Relaxed structures: Cr3N

Biaxial strain was applied to Cr3N in the (0001) plane. Positive strain is tensile. The atoms and the rest of the lattice relaxed, so that the only stress is the imposed one.

Cr3N (P6322), relaxed in GAM (VASP):
{"group": "P6_322", "cell": {"a": 4.661, "c": 4.335}, "sites": [["Cr", "6g", 0, 0.3238, 0.5], ["N", "2d", "1/3", "2/3", 0.75]]}

Cr3N (P6322), relaxed in HSE12s (our DFT code):
{"group": "P6_322", "cell": {"a": 4.553, "c": 4.251}, "sites": [["Cr", "6g", 0, 0.3132, 0.5], ["N", "2d", "1/3", "2/3", 0.75]]}

Cr3N (P6322), -1.5% biaxial strain in the (0001) plane, relaxed in r2SCAN (our DFT code):
{"group": "P6_322", "cell": {"a": 4.563, "c": 4.366}, "sites": [["Cr", "6g", 0, 0.3218, 0.5], ["N", "2d", "1/3", "2/3", 0.75]]}

Cr3N (P6322), -1.5% biaxial strain in the (0001) plane, relaxed in PBEsol (our DFT code):
{"group": "P6_322", "cell": {"a": 4.543, "c": 4.349}, "sites": [["Cr", "6g", 0, 0.3234, 0.5], ["N", "2d", "1/3", "2/3", 0.75]]}

Cr3N (P6322), -1.5% biaxial strain in the (0001) plane, relaxed in LDA (VASP):
{"group": "P6_322", "cell": {"a": 4.521, "c": 4.324}, "sites": [["Cr", "6g", 0, 0.3196, 0.5], ["N", "2d", "1/3", "2/3", 0.75]]}

Cr3N (P6322), -1.5% biaxial strain in the (0001) plane, relaxed in r2SCAN+rVV10 (our DFT code):
{"group": "P6_322", "cell": {"a": 4.554, "c": 4.355}, "sites": [["Cr", "6g", 0, 0.3214, 0.5], ["N", "2d", "1/3", "2/3", 0.75]]}

Cr3N (P6322), -1.5% biaxial strain in the (0001) plane, relaxed in HSE06 (our DFT code):
{"group": "P6_322", "cell": {"a": 4.515, "c": 4.326}, "sites": [["Cr", "6g", 0, 0.318, 0.5], ["N", "2d", "1/3", "2/3", 0.75]]}

Cr3N (P6322), -1.5% biaxial strain in the (0001) plane, relaxed in HSE12s (our DFT code):
{"group": "P6_322", "cell": {"a": 4.485, "c": 4.314}, "sites": [["Cr", "6g", 0, 0.3138, 0.5], ["N", "2d", "1/3", "2/3", 0.75]]}

Cr3N (P6322), -3% biaxial strain in the (0001) plane, relaxed in r2SCAN (our DFT code):
{"group": "P6_322", "cell": {"a": 4.494, "c": 4.431}, "sites": [["Cr", "6g", 0, 0.3214, 0.5], ["N", "2d", "1/3", "2/3", 0.75]]}

Cr3N (P6322), -3% biaxial strain in the (0001) plane, relaxed in PBEsol (our DFT code):
{"group": "P6_322", "cell": {"a": 4.474, "c": 4.412}, "sites": [["Cr", "6g", 0, 0.3228, 0.5], ["N", "2d", "1/3", "2/3", 0.75]]}

Cr3N (P6322), -3% biaxial strain in the (0001) plane, relaxed in LDA (VASP):
{"group": "P6_322", "cell": {"a": 4.452, "c": 4.394}, "sites": [["Cr", "6g", 0, 0.3192, 0.5], ["N", "2d", "1/3", "2/3", 0.75]]}

Cr3N (P6322), -3% biaxial strain in the (0001) plane, relaxed in r2SCAN+rVV10 (our DFT code):
{"group": "P6_322", "cell": {"a": 4.485, "c": 4.421}, "sites": [["Cr", "6g", 0, 0.3211, 0.5], ["N", "2d", "1/3", "2/3", 0.75]]}

Cr3N (P6322), -3% biaxial strain in the (0001) plane, relaxed in HSE06 (our DFT code):
{"group": "P6_322", "cell": {"a": 4.447, "c": 4.394}, "sites": [["Cr", "6g", 0, 0.318, 0.5], ["N", "2d", "1/3", "2/3", 0.75]]}

Cr3N (P6322), -3% biaxial strain in the (0001) plane, relaxed in HSE12s (our DFT code):
{"group": "P6_322", "cell": {"a": 4.417, "c": 4.399}, "sites": [["Cr", "6g", 0, 0.3145, 0.5], ["N", "2d", "1/3", "2/3", 0.75]]}

Cr3N (P6322), -4.5% biaxial strain in the (0001) plane, relaxed in r2SCAN (our DFT code):
{"group": "P6_322", "cell": {"a": 4.424, "c": 4.501}, "sites": [["Cr", "6g", 0, 0.3215, 0.5], ["N", "2d", "1/3", "2/3", 0.75]]}

Cr3N (P6322), -4.5% biaxial strain in the (0001) plane, relaxed in PBEsol (our DFT code):
{"group": "P6_322", "cell": {"a": 4.405, "c": 4.481}, "sites": [["Cr", "6g", 0, 0.3225, 0.5], ["N", "2d", "1/3", "2/3", 0.75]]}

Cr3N (P6322), -4.5% biaxial strain in the (0001) plane, relaxed in LDA (VASP):
{"group": "P6_322", "cell": {"a": 4.384, "c": 4.469}, "sites": [["Cr", "6g", 0, 0.319, 0.5], ["N", "2d", "1/3", "2/3", 0.75]]}

Cr3N (P6322), -4.5% biaxial strain in the (0001) plane, relaxed in GAM (VASP):
{"group": "P6_322", "cell": {"a": 4.451, "c": 4.505}, "sites": [["Cr", "6g", 0, 0.3229, 0.5], ["N", "2d", "1/3", "2/3", 0.75]]}

Cr3N (P6322), -4.5% biaxial strain in the (0001) plane, relaxed in r2SCAN+rVV10 (our DFT code):
{"group": "P6_322", "cell": {"a": 4.416, "c": 4.491}, "sites": [["Cr", "6g", 0, 0.3212, 0.5], ["N", "2d", "1/3", "2/3", 0.75]]}

Cr3N (P6322), -4.5% biaxial strain in the (0001) plane, relaxed in HSE06 (our DFT code):
{"group": "P6_322", "cell": {"a": 4.378, "c": 4.474}, "sites": [["Cr", "6g", 0, 0.3187, 0.5], ["N", "2d", "1/3", "2/3", 0.75]]}

Cr3N (P6322), -4.5% biaxial strain in the (0001) plane, relaxed in HSE12s (our DFT code):
{"group": "P6_322", "cell": {"a": 4.348, "c": 4.475}, "sites": [["Cr", "6g", 0, 0.3159, 0.5], ["N", "2d", "1/3", "2/3", 0.75]]}

Cr3N (P6322), -4.5% biaxial strain in the (0001) plane, other dimensions held, relaxed in r2SCAN (our DFT code):
{"group": "P6_322", "cell": {"a": 4.424, "c": 4.305}, "sites": [["Cr", "6g", 0, 0.3184, 0.5], ["N", "2d", "1/3", "2/3", 0.75]]}

Cr3N (P6322), -4.5% biaxial strain in the (0001) plane, other dimensions held, relaxed in PBEsol (our DFT code):
{"group": "P6_322", "cell": {"a": 4.405, "c": 4.291}, "sites": [["Cr", "6g", 0, 0.3196, 0.5], ["N", "2d", "1/3", "2/3", 0.75]]}

Cr3N (P6322), -4.5% biaxial strain in the (0001) plane, other dimensions held, relaxed in LDA (VASP):
{"group": "P6_322", "cell": {"a": 4.384, "c": 4.26}, "sites": [["Cr", "6g", 0, 0.3157, 0.5], ["N", "2d", "1/3", "2/3", 0.75]]}

Cr3N (P6322), -4.5% biaxial strain in the (0001) plane, other dimensions held, relaxed in r2SCAN+rVV10 (our DFT code):
{"group": "P6_322", "cell": {"a": 4.416, "c": 4.295}, "sites": [["Cr", "6g", 0, 0.3181, 0.5], ["N", "2d", "1/3", "2/3", 0.75]]}

Cr3N (P6322), -4.5% biaxial strain in the (0001) plane, other dimensions held, relaxed in HSE06 (our DFT code):
{"group": "P6_322", "cell": {"a": 4.378, "c": 4.264}, "sites": [["Cr", "6g", 0, 0.3157, 0.5], ["N", "2d", "1/3", "2/3", 0.75]]}

Cr3N (P6322), -4.5% biaxial strain in the (0001) plane, other dimensions held, relaxed in HSE12s (our DFT code):
{"group": "P6_322", "cell": {"a": 4.348, "c": 4.251}, "sites": [["Cr", "6g", 0, 0.313, 0.5], ["N", "2d", "1/3", "2/3", 0.75]]}
